Crystal record: Fe3Co (P2/m)

This crystal was built from Fe3Ni (P2/m; itself made from Fe by substitution) by replacing Ni by Co.

Method
Structure relaxed by PBEsol in the program GPAW. Also run on that structure: all-electron LDA (VWN) (FLEUR). Relaxed separately: the machine-learned potential PET-OMat-S and BEEF-vdW (VASP).

Computing times, on virtual CPUs of a shared AMD EPYC server
Method | k-points | One run
PBEsol (GPAW) | 14×9×8 | 5.3 min on 8 CPUs
BEEF-vdW (VASP) | 14×9×8 | not given
LDA (VWN) (FLEUR) | 14×9×8 | not given
RPA@PBEsol (VASP) | n/a | not given
PET-OMat-S | n/a | under 1 s on 1 CPU
PBEsol+DMFT (w2dynamics) | 18×10×10 | not given
One run is the wall time to compute the 4-atom cell from scratch, at fixed geometry with those k-points, plus any analysis of its bands, orbitals and charges, which differs between methods. The RPA's time for a cell covers about twenty starts of its program, on the primitive cell and several k-meshes, which count as one run. DMFT's k-points and times are for primitive cells, which can have fewer atoms, and one run covers its bands and all the iterations of its loop.

BEEF-vdW is a GGA with nonlocal correlation for dispersion forces, fitted with surface chemistry in mind. The density of states is a broadened average over interpolated bands, and can be 20% or more from the value at the Fermi level itself. Bulk Fe3Co was computed with parallel spins. At its relaxed geometry under PBEsol, one antiparallel start ends about 235 meV per magnetic atom higher, and no other order was tried.

Properties
Property | PBEsol | PET-OMat-S | BEEF-vdW | LDA (VWN)
Formation energy (eV/atom) | −0.005 | −0.024 | −0.046 | n/a
Spin moment per atom (μB) | 2.29 | n/a | 2.35 | 2.24
Volume per atom (Å³) | 11.13 | 11.51 | 11.67 | n/a
Bulk modulus (GPa) | n/a | 162 | n/a | n/a
Density of states at E_F (states/eV per atom) | 0.70 | n/a | 0.49 | 0.85
Highest phonon at Γ (cm⁻¹) | n/a | 301 | 304 | n/a

It has no band gap in PBEsol, and the states at the Fermi level are mainly Fe d and Co d. Dynamical mean-field theory (PBEsol+DMFT in w2dynamics; U = 7.3 eV and J = 0.88 eV on Co d; U = 6.6 eV and J = 0.82 eV on Fe d) describes the paramagnet at 600 K. Such results depend on U and J. The paramagnet is a bad metal, in which d electrons of Fe scatter too strongly to form quasiparticles, so it has no mass enhancement. It has unscreened d moments of up to 1.9 μB.

Experiment
The measured saturation moment per atom is 2.45 μB (quoted by Ležaić et al., 2018; on samples of about this composition whose sites are disordered; it includes the orbital moment), while PBEsol gives 2.29 μB.

Stability
At 0 K, BEEF-vdW finds no imaginary vibration at the zone centre. The RPA's numerical error is about 5 meV per atom in a crystal with a clear gap and 15 in one without (40 in a magnetic metal), or at times three times that, so it doesn't resolve smaller differences. Its formation energies count from magnetic elements whose own energies can be 0.1 to 0.2 eV per atom off. In RPA@PBEsol (VASP), at the PBEsol geometry and so with some strain energy, this crystal's formation energy from the elements is −0.070 eV/atom.

Structure
Monoclinic, P2/m (No. 10), with a = 2.440 Å, b = 3.980 Å, c = 4.659 Å, β = 100.1°
Fe 2m (0.252, 0, 1/4), 1f (0, 1/2, 1/2)
Co 1e (1/2, 1/2, 0)